In2BC2 (I4/mmm)

In2BC2 was modelled from Mg2C3 (C2/m) by replacing 33.3% of the C by B in an ordered pattern, then replacing Mg by In.

How was it computed?
The geometry is from PBEsol (our DFT code, 420 eV cutoff) under symmetry constraints. Values from the hybrid HSE06 (our DFT code), the machine-learned potential PET-OMat-S and r2SCAN (GPAW) follow a separate relaxation.

Computing times, on virtual CPUs of a shared AMD EPYC server
Method | k-points | One run
PBEsol (our DFT code) | 11×11×11 | 22 s on 1 CPU
r2SCAN (GPAW) | 11×11×11 | not given
MS-B86bl (VASP) | 11×11×11 | not given
HSE12 (our DFT code) | 9×9×9 | 45 s on 4 CPUs
HSE06 (our DFT code) | 9×9×9 | 42 s on 4 CPUs
PET-OMat-S | n/a | under 1 s on 1 CPU
One run is the wall time to compute the 5-atom cell from scratch, at fixed geometry with those k-points, plus any analysis of its bands, orbitals and charges, which differs between methods.

The formation energy's elemental references include diamond-cubic C. HSE06 tends to make a metal's bands too wide and its moments too large, so a GGA is often nearer to measurement. The density of states is a broadened average over interpolated bands, and can be 20% or more from the value at the Fermi level itself.

Where are the atoms?
The crystal is tetragonal (I4/mmm). Its primitive cell in extended XYZ format, in Å:
5
Lattice="2.4946 -2.5107 -0.2845 2.4946 2.5107 -0.2845 -1.8966 0 5.5271" pbc="T T T"
B 0 0 0
C 0.164 0 1.439
C 2.928 0 3.52
In 0.423 0 3.71
In 2.669 0 1.248

What is known of its stability?
At 0 K, PBEsol finds no imaginary vibration at the zone centre. In PBEsol it is unstable against its elements.

What does the calculation predict?
Property | Method and value
Formation energy (eV/atom) | PBEsol gives 0.806, HSE06 gives 0.818, PET-OMat-S gives 0.779, r2SCAN gives 0.685
Volume per atom (Å³) | PBEsol gives 13.30, HSE06 gives 13.37, PET-OMat-S gives 13.89, r2SCAN gives 13.47
Bulk modulus (GPa) | PBEsol gives 113, HSE06 gives 120, PET-OMat-S gives 90
Density of states at E_F (states/eV per atom) | PBEsol gives 0.14, HSE06 gives 0.10, r2SCAN gives 0.12
Shear modulus (GPa) | PBEsol gives 54, HSE06 gives 64, PET-OMat-S gives 49
Debye temperature from elasticity (K) | PBEsol gives 401, HSE06 gives 435, PET-OMat-S gives 383

It has no band gap in PBEsol, and the states at the Fermi level are mainly C p, In s and In p. It has none in HSE12 or HSE06 either.